Relaxed structures: Ag3AsO4

Hydrostatic pressure was applied to Ag3AsO4. The atoms and the lattice relaxed at each pressure.

Ag3AsO4 (P-43n), relaxed in SG4 (VASP):
{"group": "P-43n", "cell": {"a": 6.105}, "sites": [["Ag", "6c", 0, 0.25, 0.5], ["As", "2a", 0, 0, 0], ["O", "8e", 0.1635, 0.1635, 0.1635]]}

Ag3AsO4 (P-43n), at 2 GPa, relaxed in r2SCAN (VASP):
{"group": "P-43n", "cell": {"a": 6.1}, "sites": [["Ag", "6c", 0, 0.25, 0.5], ["As", "2a", 0, 0, 0], ["O", "8e", 0.1617, 0.1617, 0.1617]]}

Ag3AsO4 (P-43n), at 2 GPa, relaxed in PBEsol (VASP):
{"group": "P-43n", "cell": {"a": 6.051}, "sites": [["Ag", "6c", 0, 0.25, 0.5], ["As", "2a", 0, 0, 0], ["O", "8e", 0.1649, 0.1649, 0.1649]]}

Ag3AsO4 (P-43n), at 2 GPa, relaxed in SG4 (VASP):
{"group": "P-43n", "cell": {"a": 6.061}, "sites": [["Ag", "6c", 0, 0.25, 0.5], ["As", "2a", 0, 0, 0], ["O", "8e", 0.1644, 0.1644, 0.1644]]}

Ag3AsO4 (P-43n), at 4 GPa, relaxed in r2SCAN (VASP):
{"group": "P-43n", "cell": {"a": 6.061}, "sites": [["Ag", "6c", 0, 0.25, 0.5], ["As", "2a", 0, 0, 0], ["O", "8e", 0.1624, 0.1624, 0.1624]]}

Ag3AsO4 (P-43n), at 4 GPa, relaxed in PBEsol (VASP):
{"group": "P-43n", "cell": {"a": 6.014}, "sites": [["Ag", "6c", 0, 0.25, 0.5], ["As", "2a", 0, 0, 0], ["O", "8e", 0.1657, 0.1657, 0.1657]]}

Ag3AsO4 (P-43n), at 4 GPa, relaxed in SG4 (VASP):
{"group": "P-43n", "cell": {"a": 6.022}, "sites": [["Ag", "6c", 0, 0.25, 0.5], ["As", "2a", 0, 0, 0], ["O", "8e", 0.1652, 0.1652, 0.1652]]}

Ag3AsO4 (P-43n), at 6 GPa, relaxed in r2SCAN (VASP):
{"group": "P-43n", "cell": {"a": 6.026}, "sites": [["Ag", "6c", 0, 0.25, 0.5], ["As", "2a", 0, 0, 0], ["O", "8e", 0.1631, 0.1631, 0.1631]]}

Ag3AsO4 (P-43n), at 6 GPa, relaxed in PBEsol (VASP):
{"group": "P-43n", "cell": {"a": 5.98}, "sites": [["Ag", "6c", 0, 0.25, 0.5], ["As", "2a", 0, 0, 0], ["O", "8e", 0.1663, 0.1663, 0.1663]]}

Ag3AsO4 (P-43n), at 6 GPa, relaxed in SG4 (VASP):
{"group": "P-43n", "cell": {"a": 5.986}, "sites": [["Ag", "6c", 0, 0.25, 0.5], ["As", "2a", 0, 0, 0], ["O", "8e", 0.1659, 0.1659, 0.1659]]}

Ag3AsO4 (P-43n), at 8 GPa, relaxed in r2SCAN (VASP):
{"group": "P-43n", "cell": {"a": 5.993}, "sites": [["Ag", "6c", 0, 0.25, 0.5], ["As", "2a", 0, 0, 0], ["O", "8e", 0.1637, 0.1637, 0.1637]]}

Ag3AsO4 (P-43n), at 8 GPa, relaxed in PBEsol (VASP):
{"group": "P-43n", "cell": {"a": 5.949}, "sites": [["Ag", "6c", 0, 0.25, 0.5], ["As", "2a", 0, 0, 0], ["O", "8e", 0.1669, 0.1669, 0.1669]]}

Ag3AsO4 (P-43n), at 8 GPa, relaxed in SG4 (VASP):
{"group": "P-43n", "cell": {"a": 5.954}, "sites": [["Ag", "6c", 0, 0.25, 0.5], ["As", "2a", 0, 0, 0], ["O", "8e", 0.1666, 0.1666, 0.1666]]}
